Relaxed structures: AlNbO4

The amount of Ga in AlNbO4 was varied, by putting it in place of one Al atom in cells of 36 and 24 atoms. In each cell the atoms and the lattice relaxed.

AlNbO4 (C2/m), relaxed in r2SCAN+rVV10+SOC:
{"group": "C2/m", "cell": {"a": 12.111, "b": 3.759, "c": 6.472, "beta": 107.79}, "sites": [["Al", "4i", 0.202, 0, 0.3236], ["Nb", "4i", 0.1047, 0, 0.7368], ["O", "4i", 0.0574, 0, 0.363], ["O", "4i", 0.1407, 0, 0.0268], ["O", "4i", 0.1424, 0.5, 0.7031], ["O", "4i", 0.2366, 0.5, 0.3578]]}

Ga substituting for Al in AlNbO4 (C2/m), 16.7% Ga, relaxed in HSE06:
36
Lattice="-1.9778 -3.7672 6.1717 4.105 1.8834 6.1783 -6.0831 5.6509 -0.0067" pbc="T T T"
O -2.321 1.881 1.83
Ga -4.299 5.651 1.965
O -3.872 3.746 2.223
O -0.088 0 2.267
O -1.943 3.767 3.945
O -1.966 -0.003 3.957
O -4.162 1.881 3.955
O -4.164 5.654 4.008
Al -3.8 -0.003 4.187
Al -3.789 3.77 4.185
O -5.74 3.774 4.334
O 0.337 1.881 4.352
Nb -6.262 1.886 4.492
Nb -0.179 3.765 4.547
Nb -0.197 0 4.555
O -3.651 -0.013 6.025
O 2.448 1.898 6.026
O -3.637 3.765 6.018
O -0.323 0 6.332
O -6.422 1.881 6.26
O -0.306 3.769 6.325
Nb -3.758 -0.006 7.803
Nb 2.276 1.884 7.799
Nb -3.764 3.772 7.794
O 1.781 0.002 7.992
O -4.217 1.884 7.987
Al -0.161 0.003 8.171
Al -0.153 3.764 8.166
O 0.229 -1.862 8.393
O -1.997 -0.023 8.411
O 0.2 1.883 8.386
O -1.994 3.79 8.399
O -0.059 0 10.137
O -3.928 3.771 10.088
Al 0.314 -1.883 10.362
O -1.639 1.88 10.504

Ga substituting for Al in AlNbO4 (C2/m), 16.7% Ga, relaxed in PBEsol:
36
Lattice="-1.9881 -3.7732 6.1829 4.1156 1.8864 6.186 -6.104 5.6599 -0.0033" pbc="T T T"
O -2.335 1.884 1.842
Ga -4.315 5.66 1.97
O -3.892 3.752 2.227
O -0.087 0 2.276
O -1.954 3.772 3.948
O -1.977 -0.002 3.96
O -4.172 1.884 3.967
O -4.173 5.663 4.019
Al -3.816 -0.003 4.196
Al -3.804 3.777 4.193
O -5.758 3.78 4.338
O 0.342 1.883 4.354
Nb -6.282 1.89 4.495
Nb -0.178 3.77 4.546
Nb -0.197 0 4.554
O -3.669 -0.019 6.034
O 2.453 1.9 6.033
O -3.654 3.778 6.028
O -0.326 0 6.345
O -6.446 1.884 6.277
O -0.31 3.775 6.338
Nb -3.78 -0.007 7.825
Nb 2.277 1.887 7.819
Nb -3.785 3.779 7.817
O 1.779 0.002 8.013
O -4.237 1.886 8.008
Al -0.167 0.004 8.183
Al -0.16 3.768 8.178
O 0.219 -1.865 8.405
O -2.007 -0.024 8.429
O 0.187 1.886 8.398
O -2.004 3.797 8.417
O -3.948 3.777 10.104
O -0.058 -0.001 10.155
Al 0.309 -1.887 10.379
O -1.648 1.883 10.515

Ga substituting for Al in AlNbO4 (C2/m), 16.7% Ga, relaxed in r2SCAN:
36
Lattice="-1.9871 -3.7731 6.1938 4.108 1.8864 6.1952 -6.0954 5.6597 -0.0015" pbc="T T T"
O -2.332 1.884 1.842
Ga -4.306 5.66 1.982
O -3.891 3.751 2.234
O -0.084 0 2.275
O -1.978 -0.003 3.969
O -4.166 1.883 3.971
O -1.956 3.771 3.958
O -4.165 5.663 4.024
Al -3.812 -0.003 4.2
Al -3.801 3.775 4.198
O 0.34 1.883 4.362
O -5.751 3.78 4.35
Nb -6.28 1.889 4.518
Nb -0.203 0 4.572
Nb -0.185 3.77 4.566
O -3.664 -0.012 6.037
O 2.448 1.903 6.033
O -3.649 3.769 6.031
O -6.44 1.884 6.299
O -0.329 0.001 6.363
O -0.312 3.774 6.357
Nb -3.772 -0.006 7.828
Nb 2.277 1.888 7.819
Nb -3.777 3.778 7.819
O 1.774 0.002 8.02
O -4.238 1.886 8.023
Al -0.169 0.004 8.2
Al -0.161 3.768 8.196
O 0.213 -1.864 8.421
O -2.004 -0.023 8.441
O 0.184 1.886 8.414
O -2.001 3.796 8.43
O -3.95 3.778 10.125
O -0.059 0 10.169
Al 0.305 -1.885 10.392
O -1.649 1.883 10.537

Ga substituting for Al in AlNbO4 (C2/m), 16.7% Ga, relaxed in r2SCAN+rVV10+SOC:
36
Lattice="-1.9845 -3.7656 6.1837 4.0978 1.8826 6.1835 -6.0826 5.6485 0.0001" pbc="T T T"
O -2.327 1.88 1.844
Ga -4.297 5.648 1.98
O -3.887 3.743 2.228
O -0.082 0 2.275
O -1.955 3.764 3.948
O -1.976 -0.003 3.959
O -4.155 1.879 3.968
O -4.154 5.652 4.021
Al -3.805 -0.003 4.193
Al -3.793 3.768 4.191
O -5.74 3.772 4.341
O 0.338 1.88 4.351
Nb -6.268 1.886 4.511
Nb -0.203 0 4.564
Nb -0.185 3.763 4.557
O -3.657 -0.014 6.026
O 2.444 1.899 6.02
O -3.642 3.763 6.019
O -6.43 1.88 6.292
O -0.314 3.766 6.348
O -0.331 0.001 6.354
Nb -3.767 -0.007 7.816
Nb 2.271 1.884 7.805
Nb -3.772 3.771 7.807
O 1.769 0.003 8.01
O -4.231 1.883 8.013
Al -0.171 0.005 8.187
Al -0.164 3.761 8.183
O 0.207 -1.86 8.404
O -2 -0.024 8.43
O 0.178 1.882 8.397
O -1.998 3.789 8.419
O -3.945 3.771 10.105
O -0.058 0 10.154
Al 0.303 -1.882 10.374
O -1.649 1.879 10.515

Ga substituting for Al in AlNbO4 (C2/m), 16.7% Ga, relaxed in HISS:
36
Lattice="-1.9678 -3.757 6.1394 4.0896 1.8784 6.1476 -6.0577 5.6357 -0.0083" pbc="T T T"
O -2.309 1.877 1.82
Ga -4.283 5.636 1.949
O -3.855 3.739 2.207
O -0.083 0 2.259
O -1.956 -0.003 3.926
O -4.145 1.876 3.934
O -1.934 3.757 3.916
O -4.149 5.639 3.986
Al -3.78 -0.003 4.168
Al -3.769 3.761 4.165
O 0.334 1.875 4.329
O -5.718 3.763 4.31
Nb -0.19 0 4.527
Nb -6.229 1.881 4.464
Nb -0.172 3.755 4.519
O -3.636 -0.009 5.995
O 2.435 1.892 5.999
O -3.623 3.753 5.988
O -6.386 1.877 6.226
O -0.318 0 6.297
O -0.3 3.758 6.29
Nb -3.745 -0.005 7.766
Nb 2.266 1.879 7.766
Nb -3.751 3.761 7.757
O -4.196 1.879 7.948
O 1.778 0.001 7.953
Al -0.161 0.002 8.125
Al -0.153 3.755 8.119
O 0.23 -1.86 8.348
O 0.203 1.878 8.342
O -1.986 -0.023 8.374
O -1.984 3.78 8.362
O -3.909 3.76 10.03
O -0.058 -0.001 10.087
Al 0.318 -1.879 10.314
O -1.631 1.875 10.449

Ga substituting for Al in AlNbO4 (C2/m), 25% Ga, relaxed in HSE06:
24
Lattice="6.0956 -1.8854 0.0068 -1.9819 3.7708 6.183 -1.9819 -3.7707 6.1829" pbc="T T T"
Nb 4.276 -1.888 1.629
Ga 1.787 0.006 1.976
O 2.213 -1.911 2.234
O -0.082 -0.015 2.271
O 4.134 -1.885 3.978
O 1.921 0.001 4.019
Al 2.294 -1.884 4.209
O 0.341 1.881 4.341
O 0.342 -1.881 4.353
Nb -0.194 0 4.565
O 2.443 -1.889 6.044
O 2.449 1.89 6.037
O -0.341 -3.777 6.278
O -0.31 0.005 6.344
Nb 2.327 -1.881 7.82
O 1.849 -3.766 8.01
O 1.799 -0.004 8.011
Al -0.151 -0.004 8.184
O 0.227 -1.859 8.411
O -1.997 0.011 8.417
O 2.161 -1.885 10.116
O -0.059 -0.001 10.155
Al 0.315 -1.887 10.382
Nb -2.161 -0.001 10.691

Ga substituting for Al in AlNbO4 (C2/m), 25% Ga, relaxed in PBEsol:
24
Lattice="6.1176 -1.8884 0.0036 -1.9923 3.7768 6.1931 -1.9924 -3.7769 6.1931" pbc="T T T"
Nb 4.287 -1.891 1.638
Ga 1.791 0.005 1.977
O 2.213 -1.913 2.234
O -0.082 -0.018 2.28
O 4.145 -1.89 3.975
O 1.934 0.001 4.027
Al 2.3 -1.887 4.213
O 0.343 1.883 4.339
O 0.346 -1.884 4.354
Nb -0.193 0 4.562
O 2.448 -1.892 6.049
O 2.454 1.893 6.042
O -0.344 -3.784 6.29
O -0.315 0.006 6.354
Nb 2.328 -1.884 7.839
O 1.851 -3.772 8.031
O 1.794 -0.004 8.028
Al -0.158 -0.003 8.194
O 0.218 -1.863 8.421
O -2.007 0.014 8.435
O 2.162 -1.886 10.127
O -0.057 -0.001 10.171
Al 0.31 -1.89 10.397
Nb -2.171 -0.001 10.7

Ga substituting for Al in AlNbO4 (C2/m), 25% Ga, relaxed in r2SCAN:
24
Lattice="6.1075 -1.8884 0.0016 -1.9911 3.7769 6.2052 -1.9911 -3.7769 6.2052" pbc="T T T"
Nb 4.284 -1.891 1.626
Ga 1.791 0.005 1.987
O 2.206 -1.914 2.24
O -0.079 -0.017 2.279
O 4.134 -1.889 3.985
O 1.932 0.001 4.03
Al 2.294 -1.887 4.216
O 0.344 -1.884 4.364
O 0.341 1.884 4.351
Nb -0.199 0 4.583
O 2.449 1.893 6.043
O 2.442 -1.892 6.051
O -0.346 -3.784 6.312
O -0.316 0.006 6.375
Nb 2.326 -1.884 7.84
O 1.842 -3.772 8.041
O 1.79 -0.004 8.039
Al -0.16 -0.003 8.214
O 0.21 -1.862 8.439
O -2.004 0.013 8.448
O 2.151 -1.887 10.148
O -0.059 -0.001 10.187
Al 0.306 -1.889 10.412
Nb -2.177 -0.001 10.734

Ga substituting for Al in AlNbO4 (C2/m), 25% Ga, relaxed in r2SCAN+rVV10+SOC:
24
Lattice="6.0949 -1.8847 0.0002 -1.9883 3.7695 6.1946 -1.9884 -3.7695 6.1946" pbc="T T T"
Nb 4.275 -1.888 1.623
Ga 1.787 0.005 1.984
O 2.198 -1.91 2.233
O -0.077 -0.018 2.279
O 4.123 -1.886 3.973
O 1.931 0.001 4.025
Al 2.289 -1.884 4.207
O 0.339 1.88 4.338
O 0.342 -1.881 4.353
Nb -0.199 0 4.573
O 2.438 -1.89 6.038
O 2.444 1.891 6.03
O -0.348 -3.777 6.303
O -0.319 0.006 6.365
Nb 2.319 -1.88 7.826
O 1.837 -3.764 8.031
O 1.784 -0.004 8.028
Al -0.162 -0.003 8.199
O 0.205 -1.859 8.421
O -2 0.014 8.436
O 2.142 -1.883 10.126
O -0.058 -0.001 10.172
Al 0.303 -1.885 10.393
Nb -2.174 -0.001 10.715

Ga substituting for Al in AlNbO4 (C2/m), 25% Ga, relaxed in HISS:
24
Lattice="6.0703 -1.8797 0.0082 -1.9721 3.7597 6.1523 -1.9723 -3.7598 6.1523" pbc="T T T"
Nb 4.255 -1.882 1.627
Ga 1.777 0.005 1.962
O 2.205 -1.903 2.221
O -0.078 -0.018 2.262
O 4.118 -1.88 3.953
O 1.911 0.001 4
Al 2.288 -1.877 4.192
O 0.339 -1.876 4.33
O 0.336 1.875 4.317
Nb -0.186 0 4.538
O 2.43 -1.883 6.017
O 2.435 1.884 6.011
O -0.329 -3.766 6.247
O -0.304 0.005 6.31
Nb 2.314 -1.876 7.786
O 1.846 -3.755 7.976
O 1.794 -0.004 7.974
Al -0.152 -0.003 8.14
O 0.228 -1.856 8.368
O -1.987 0.015 8.381
O 2.154 -1.879 10.063
O -0.059 -0.001 10.106
Al 0.319 -1.882 10.336
Nb -2.145 -0.001 10.636
